Relaxed structures: Be4FeSi

In Be4FeSi, every Si atom was replaced by Ge, Sn or Pb. Each began in the structure of Be4FeSi, and the atoms and the lattice relaxed within its symmetry.

Be4FeSi (F-43m), relaxed in PBEsol (GPAW):
{"group": "F-43m", "cell": {"a": 5.835}, "sites": [["Be", "16e", 0.1257, 0.1257, 0.6257], ["Fe", "4a", 0, 0, 0], ["Si", "4c", 0.25, 0.25, 0.25]]}

Be4FeSi (F-43m), relaxed in AM05 (VASP):
{"group": "F-43m", "cell": {"a": 5.807}, "sites": [["Be", "16e", 0.1257, 0.1257, 0.6257], ["Fe", "4a", 0, 0, 0], ["Si", "4c", 0.25, 0.25, 0.25]]}

Be4FeSi (F-43m), relaxed in BEEF-vdW (VASP):
{"group": "F-43m", "cell": {"a": 5.854}, "sites": [["Be", "16e", 0.1256, 0.1256, 0.6256], ["Fe", "4a", 0, 0, 0], ["Si", "4c", 0.25, 0.25, 0.25]]}

Be4FeSi (F-43m), relaxed in LAK (VASP):
{"group": "F-43m", "cell": {"a": 5.835}, "sites": [["Be", "16e", 0.1256, 0.1256, 0.6256], ["Fe", "4a", 0, 0, 0], ["Si", "4c", 0.25, 0.25, 0.25]]}

Be4FeSi (F-43m), relaxed in B1WC (VASP):
{"group": "F-43m", "cell": {"a": 5.779}, "sites": [["Be", "16e", 0.1257, 0.1257, 0.6257], ["Fe", "4a", 0, 0, 0], ["Si", "4c", 0.25, 0.25, 0.25]]}

Be4FeGe (F-43m), relaxed in r2SCAN (VASP):
{"group": "F-43m", "cell": {"a": 5.936}, "sites": [["Be", "16e", 0.1261, 0.1261, 0.6261], ["Fe", "4a", 0, 0, 0], ["Ge", "4c", 0.25, 0.25, 0.25]]}

Be4FeGe (F-43m), relaxed in PBEsol (GPAW):
{"group": "F-43m", "cell": {"a": 5.955}, "sites": [["Be", "16e", 0.1261, 0.1261, 0.6261], ["Fe", "4a", 0, 0, 0], ["Ge", "4c", 0.25, 0.25, 0.25]]}

Be4FeGe (F-43m), relaxed in AM05 (VASP):
{"group": "F-43m", "cell": {"a": 5.931}, "sites": [["Be", "16e", 0.1261, 0.1261, 0.6261], ["Fe", "4a", 0, 0, 0], ["Ge", "4c", 0.25, 0.25, 0.25]]}

Be4FeGe (F-43m), relaxed in BEEF-vdW (VASP):
{"group": "F-43m", "cell": {"a": 5.992}, "sites": [["Be", "16e", 0.1261, 0.1261, 0.6261], ["Fe", "4a", 0, 0, 0], ["Ge", "4c", 0.25, 0.25, 0.25]]}

Be4FeGe (F-43m), relaxed in LAK (VASP):
{"group": "F-43m", "cell": {"a": 5.967}, "sites": [["Be", "16e", 0.1261, 0.1261, 0.6261], ["Fe", "4a", 0, 0, 0], ["Ge", "4c", 0.25, 0.25, 0.25]]}

Be4FeSn (F-43m), relaxed in PBEsol (GPAW):
{"group": "F-43m", "cell": {"a": 6.189}, "sites": [["Be", "16e", 0.1271, 0.1271, 0.6271], ["Fe", "4a", 0, 0, 0], ["Sn", "4c", 0.25, 0.25, 0.25]]}

Be4FeSn (F-43m), relaxed in AM05 (VASP):
{"group": "F-43m", "cell": {"a": 6.182}, "sites": [["Be", "16e", 0.1272, 0.1272, 0.6272], ["Fe", "4a", 0, 0, 0], ["Sn", "4c", 0.25, 0.25, 0.25]]}

Be4FeSn (F-43m), relaxed in BEEF-vdW (VASP):
{"group": "F-43m", "cell": {"a": 6.238}, "sites": [["Be", "16e", 0.1272, 0.1272, 0.6272], ["Fe", "4a", 0, 0, 0], ["Sn", "4c", 0.25, 0.25, 0.25]]}

Be4FeSn (F-43m), relaxed in LAK (VASP):
{"group": "F-43m", "cell": {"a": 6.237}, "sites": [["Be", "16e", 0.1273, 0.1273, 0.6273], ["Fe", "4a", 0, 0, 0], ["Sn", "4c", 0.25, 0.25, 0.25]]}

Be4FeSn (F-43m), relaxed in B1WC (VASP):
{"group": "F-43m", "cell": {"a": 6.144}, "sites": [["Be", "16e", 0.1272, 0.1272, 0.6272], ["Fe", "4a", 0, 0, 0], ["Sn", "4c", 0.25, 0.25, 0.25]]}

Be4FePb (F-43m), relaxed in PBEsol (GPAW):
{"group": "F-43m", "cell": {"a": 6.329}, "sites": [["Be", "16e", 0.1277, 0.1277, 0.6277], ["Fe", "4a", 0, 0, 0], ["Pb", "4c", 0.25, 0.25, 0.25]]}

Be4FePb (F-43m), relaxed in AM05 (VASP):
{"group": "F-43m", "cell": {"a": 6.331}, "sites": [["Be", "16e", 0.1278, 0.1278, 0.6278], ["Fe", "4a", 0, 0, 0], ["Pb", "4c", 0.25, 0.25, 0.25]]}

Be4FePb (F-43m), relaxed in BEEF-vdW (VASP):
{"group": "F-43m", "cell": {"a": 6.4}, "sites": [["Be", "16e", 0.1279, 0.1279, 0.6279], ["Fe", "4a", 0, 0, 0], ["Pb", "4c", 0.25, 0.25, 0.25]]}

Be4FePb (F-43m), relaxed in LAK (VASP):
{"group": "F-43m", "cell": {"a": 6.408}, "sites": [["Be", "16e", 0.1281, 0.1281, 0.6281], ["Fe", "4a", 0, 0, 0], ["Pb", "4c", 0.25, 0.25, 0.25]]}

Be4FeGe (F-43m), held on the lattice of Be4FeSi, relaxed in r2SCAN (VASP):
{"group": "F-43m", "cell": {"a": 5.812}, "sites": [["Be", "16e", 0.1261, 0.1261, 0.6261], ["Fe", "4a", 0, 0, 0], ["Ge", "4c", 0.25, 0.25, 0.25]]}

Be4FeGe (F-43m), held on the lattice of Be4FeSi, relaxed in PBEsol (GPAW):
{"group": "F-43m", "cell": {"a": 5.835}, "sites": [["Be", "16e", 0.1261, 0.1261, 0.6261], ["Fe", "4a", 0, 0, 0], ["Ge", "4c", 0.25, 0.25, 0.25]]}

Be4FeGe (F-43m), held on the lattice of Be4FeSi, relaxed in AM05 (VASP):
{"group": "F-43m", "cell": {"a": 5.807}, "sites": [["Be", "16e", 0.1261, 0.1261, 0.6261], ["Fe", "4a", 0, 0, 0], ["Ge", "4c", 0.25, 0.25, 0.25]]}

Be4FeGe (F-43m), held on the lattice of Be4FeSi, relaxed in BEEF-vdW (VASP):
{"group": "F-43m", "cell": {"a": 5.854}, "sites": [["Be", "16e", 0.126, 0.126, 0.626], ["Fe", "4a", 0, 0, 0], ["Ge", "4c", 0.25, 0.25, 0.25]]}

Be4FeGe (F-43m), held on the lattice of Be4FeSi, relaxed in LAK (VASP):
{"group": "F-43m", "cell": {"a": 5.835}, "sites": [["Be", "16e", 0.1261, 0.1261, 0.6261], ["Fe", "4a", 0, 0, 0], ["Ge", "4c", 0.25, 0.25, 0.25]]}
